Monoclinic Ta4Rh3Au5 from first principles

Ta4Rh3Au5 was built from TaRh2 (Cmcm) by replacing 62.5% of the Rh by Au in an ordered pattern.

We optimised the atoms and lattice with plane-wave r2SCAN in our DFT code, keeping the symmetry. For comparison we relaxed it with the hybrid HSE06 (our DFT code) and PBEsol (our DFT code).

Computing times, on virtual CPUs of a shared AMD EPYC server
Method | k-points | One run
r2SCAN (our DFT code) | 6×6×5 | 3.4 min on 1 CPU
PBEsol (our DFT code) | 6×6×5 | 2.2 min on 1 CPU
r2SCAN-L (VASP) | 6×6×5 | not given
r2SCAN+D3(BJ)-ATM (our DFT code) | 6×6×5 | 2.2 min on 1 CPU
HSE06 (our DFT code) | 6×6×5 | 3.1 min on 8 CPUs
One run is the wall time to compute the 12-atom cell from scratch, at fixed geometry with those k-points, plus any analysis of its bands, orbitals and charges, which differs between methods.

HSE06 tends to make a metal's bands too wide and its moments too large, so a GGA is often nearer to measurement. The density of states is a broadened average over interpolated bands, and can be 20% or more from the value at the Fermi level itself.

The crystal is monoclinic, Cm (No. 8), with a = 7.679 Å, b = 8.249 Å, c = 6.514 Å, β = 107.1°. Its sites are Au 2a (0.837, 0, 0.849), 4b (0.412, 0.253, 0.146), 2a (0.004, 0, 0.502), 2a (0.499, 0, 0.510); Rh 2a (0.341, 0, 0.867), 4b (0.252, 0.250, 0.506); Ta 2a (0.662, 0, 0.181), 2a (0.178, 0, 0.180), 4b (0.076, 0.249, 0.804).

Property | Method and value
Formation energy (eV/atom) | r2SCAN gives −0.211, HSE06 gives −0.257, PBEsol gives −0.224
Volume per atom (Å³) | r2SCAN gives 16.43, HSE06 gives 16.38, PBEsol gives 16.12
Bulk modulus (GPa) | PBEsol gives 227
Density of states within 0.4 eV of E_F (states/eV per atom) | r2SCAN gives 0.64, HSE06 gives 0.44, PBEsol gives 0.71
Shear modulus (GPa) | PBEsol gives 66
Debye temperature from elasticity (K) | PBEsol gives 260

It has no band gap in r2SCAN, and the states at the Fermi level are mainly Ta d and Rh d. It has none in HSE06 either. The machine-learned potential PET-OMat-S disagrees on the shear modulus, giving 49 GPa.

At 0 K, r2SCAN finds no imaginary vibration at the zone centre. Its r2SCAN energy of mixing from TaRh2 and TaAu2 in the Cmcm structure is +22 meV/atom.